Relaxed structures: La3CeO4

In La3CeO4 at 15 GPa, every La atom was replaced by Ga, Y or Eu. Each began in the structure of La3CeO4, and the atoms and the lattice relaxed at 15 GPa within its symmetry.

Ga3CeO4 (Amm2), at 15 GPa, spin-polarized, relaxed in PBE:
{"group": "Amm2", "cell": {"a": 4.19, "b": 6.003, "c": 7.728}, "sites": [["Ce", "2b", 0.5, 0, 0.954], ["Ga", "2b", 0.5, 0, 0.5006], ["Ga", "4d", 0, 0.209, 0.2082], ["O", "2a", 0, 0, 0.43], ["O", "2a", 0, 0, 0.821], ["O", "4e", 0.5, 0.2351, 0.689]]}

Y3CeO4 (Amm2), at 15 GPa, spin-polarized, relaxed in PBE:
{"group": "Amm2", "cell": {"a": 3.611, "b": 7.266, "c": 10.323}, "sites": [["Ce", "2b", 0.5, 0, 0.0015], ["O", "2a", 0, 0, 0.3727], ["O", "2a", 0, 0, 0.8679], ["O", "4e", 0.5, 0.2465, 0.6276], ["Y", "2b", 0.5, 0, 0.5008], ["Y", "4d", 0, 0.2475, 0.2509]]}
